Relaxed structures: Ca2Cu2PAs

One point defect at a time was put into Ca2Cu2PAs: P vacancy; Cu-on-Ca antisite. The perfect cell has 24 atoms. Its lattice was held, and the atoms relaxed.

Ca2Cu2PAs (P-6m2), relaxed in PBEsol (Quantum ESPRESSO):
{"group": "P-6m2", "cell": {"a": 4.059, "c": 7.805}, "sites": [["As", "1b", 0, 0, 0.5], ["Ca", "2h", "1/3", "2/3", 0.2455], ["Cu", "1a", 0, 0, 0], ["Cu", "1f", "2/3", "1/3", 0.5], ["P", "1e", "2/3", "1/3", 0]]}

Ca2Cu2PAs (P-6m2), relaxed in TM (VASP):
{"group": "P-6m2", "cell": {"a": 4.079, "c": 7.731}, "sites": [["As", "1b", 0, 0, 0.5], ["Ca", "2i", "2/3", "1/3", 0.2459], ["Cu", "1a", 0, 0, 0], ["Cu", "1d", "1/3", "2/3", 0.5], ["P", "1c", "1/3", "2/3", 0]]}

Ca2Cu2PAs (P-6m2), relaxed in rev-vdW-DF2 (CP2K):
{"group": "P-6m2", "cell": {"a": 4.116, "c": 7.881}, "sites": [["As", "1b", 0, 0, 0.5], ["Ca", "2i", "2/3", "1/3", 0.2454], ["Cu", "1a", 0, 0, 0], ["Cu", "1d", "1/3", "2/3", 0.5], ["P", "1c", "1/3", "2/3", 0]]}

A neutral P vacancy in Ca2Cu2PAs (P-6m2), 24-atom cell, relaxed in r2SCAN (our DFT code):
{"group": "P-6m2", "cell": {"a": 8.173, "c": 7.918}, "sites": [["As", "1f", "2/3", "1/3", 0.5], ["As", "3k", 0.1674, 0.3348, 0.5], ["Ca", "2g", 0, 0, 0.2534], ["Ca", "6n", 0.0014, 0.5007, 0.2427], ["Cu", "1d", "1/3", "2/3", 0.5], ["Cu", "1e", "2/3", "1/3", 0], ["Cu", "3j", 0.1558, 0.3116, 0], ["Cu", "3k", 0.3344, 0.1672, 0.5], ["P", "3j", 0.3361, 0.1681, 0]]}

A neutral P vacancy in Ca2Cu2PAs (P-6m2), 24-atom cell, relaxed in PBEsol (Quantum ESPRESSO):
{"group": "P-6m2", "cell": {"a": 8.118, "c": 7.805}, "sites": [["As", "1f", "2/3", "1/3", 0.5], ["As", "3k", 0.1659, 0.3319, 0.5], ["Ca", "2h", "1/3", "2/3", 0.2527], ["Ca", "6n", 0.3324, 0.1662, 0.2431], ["Cu", "1b", 0, 0, 0.5], ["Cu", "1e", "2/3", "1/3", 0], ["Cu", "3j", 0.1769, 0.3538, 0], ["Cu", "3k", 0.5004, 0.0008, 0.5], ["P", "3j", 0.5017, 0.0035, 0]]}

A neutral P vacancy in Ca2Cu2PAs (P-6m2), 24-atom cell, relaxed in rev-vdW-DF2 (CP2K):
{"group": "P-6m2", "cell": {"a": 8.233, "c": 7.881}, "sites": [["As", "1d", "1/3", "2/3", 0.5], ["As", "3k", 0.3323, 0.1661, 0.5], ["Ca", "2i", "2/3", "1/3", 0.2499], ["Ca", "6n", 0.1664, 0.3328, 0.2429], ["Cu", "1b", 0, 0, 0.5], ["Cu", "1c", "1/3", "2/3", 0], ["Cu", "3j", 0.3468, 0.1734, 0], ["Cu", "3k", 0.0006, 0.5003, 0.5], ["P", "3j", 0.0024, 0.5012, 0]]}

A neutral Cu-on-Ca antisite in Ca2Cu2PAs (P-6m2), 24-atom cell, relaxed in r2SCAN (our DFT code):
{"group": "P3m1", "cell": {"a": 8.173, "c": 7.918}, "sites": [["As", "1b", "1/3", "2/3", 0.5001], ["As", "3d", 0.3317, 0.1658, 0.5093], ["Ca", "1c", "2/3", "1/3", 0.7469], ["Ca", "3d", 0.1647, 0.3294, 0.2526], ["Ca", "3d", 0.1673, 0.3347, 0.7604], ["Cu", "1a", 0, 0, 0.5141], ["Cu", "1b", "1/3", "2/3", 0.0134], ["Cu", "1c", "2/3", "1/3", 0.117], ["Cu", "3d", 0.3336, 0.1668, 0.011], ["Cu", "3d", 0.502, 0.0041, 0.4949], ["P", "1a", 0, 0, 0.0103], ["P", "3d", 0.5006, 0.0012, 0.0045]]}

A neutral Cu-on-Ca antisite in Ca2Cu2PAs (P-6m2), 24-atom cell, relaxed in PBEsol (Quantum ESPRESSO):
{"group": "P3m1", "cell": {"a": 8.118, "c": 7.805}, "sites": [["As", "1c", "2/3", "1/3", 0.5011], ["As", "3d", 0.1661, 0.3323, 0.4915], ["Ca", "1b", "1/3", "2/3", 0.2503], ["Ca", "3d", 0.3289, 0.1644, 0.7486], ["Ca", "3d", 0.3352, 0.1676, 0.2394], ["Cu", "1a", 0, 0, 0.4863], ["Cu", "1b", "1/3", "2/3", 0.8725], ["Cu", "1c", "2/3", "1/3", 0.9859], ["Cu", "3d", 0.0041, 0.502, 0.5071], ["Cu", "3d", 0.1669, 0.3339, 0.9894], ["P", "1a", 0, 0, 0.9906], ["P", "3d", 0.0019, 0.501, 0.9951]]}

A neutral Cu-on-Ca antisite in Ca2Cu2PAs (P-6m2), 24-atom cell, relaxed in rev-vdW-DF2 (CP2K):
{"group": "P3m1", "cell": {"a": 8.233, "c": 7.881}, "sites": [["As", "1c", "2/3", "1/3", 0.5006], ["As", "3d", 0.1671, 0.3342, 0.4952], ["Ca", "1a", 0, 0, 0.2482], ["Ca", "3d", 0, 0.5, 0.2405], ["Ca", "3d", 0.003, 0.5015, 0.7501], ["Cu", "1a", 0, 0, 0.8579], ["Cu", "1b", "1/3", "2/3", 0.4871], ["Cu", "1c", "2/3", "1/3", 0.9876], ["Cu", "3d", 0.1654, 0.3309, 0.9863], ["Cu", "3d", 0.329, 0.1645, 0.5052], ["P", "1b", "1/3", "2/3", 0.9917], ["P", "3d", 0.3324, 0.1662, 0.9983]]}
